Crystal record: Zr5Al3 (Fmmm)

This crystal was modelled from Ti5Al3 (Fmmm) by replacing Ti by Zr.

How was it computed?
r2SCAN: meta-GGA DFT (VASP), gave the structure
PBEsol: plane-wave DFT (VASP), relaxed for itself
MACE-MPA-0: machine-learned potential, relaxed for itself

Computing times, on virtual CPUs of a shared Intel Xeon server
Method | k-points | One run
r2SCAN (VASP) | 9×9×9 | not given
r2SCAN (GPAW) | 9×9×9 | 11 min on 8 CPUs
PBEsol (VASP) | 9×9×9 | not given
rMS-RPBEl (VASP) | 9×9×9 | not given
MACE-MPA-0 | n/a | under 1 s on 1 CPU
One run is the wall time to compute the 8-atom cell from scratch, at fixed geometry with those k-points, plus any analysis of its bands, orbitals and charges, which differs between methods.

The density of states is a broadened average over interpolated bands, and can be 20% or more from the value at the Fermi level itself.

Where are the atoms?
The crystal is orthorhombic (Fmmm). Its primitive cell in POSCAR format:
Zr5Al3
1.0
0 4.0067 6.3804
3.1679 0 6.3804
3.1679 4.0067 0
Al Zr
3 5
Direct
0.5 0.5 0.5
0.2455 0.2455 0.7545
0.7545 0.7545 0.2455
0 0 0
0.1281 0.1281 0.3719
0.8719 0.8719 0.6281
0.3719 0.3719 0.1281
0.6281 0.6281 0.8719

What does the calculation predict?
Property | r2SCAN | PBEsol | MACE-MPA-0
Formation energy (eV/atom) | −0.333 | −0.325 | −0.328
Volume per atom (Å³) | 20.25 | 19.69 | 20.28
Bulk modulus (GPa) | n/a | n/a | 105
Density of states within 0.4 eV of E_F (states/eV per atom) | 0.87 | 0.92 | n/a

It has no band gap in r2SCAN, and the states at the Fermi level are mainly Zr d. The force field EAM disagrees on the volume per atom, giving 21.75 Å³.

What has been measured?
A sample of this composition has been made, with a cell that fits I4/mcm (quoted by Materials Cloud (n.d.)).

What is known of its stability?
At 0 K, MACE-MPA-0 finds no imaginary vibration in a supercell of 64 atoms.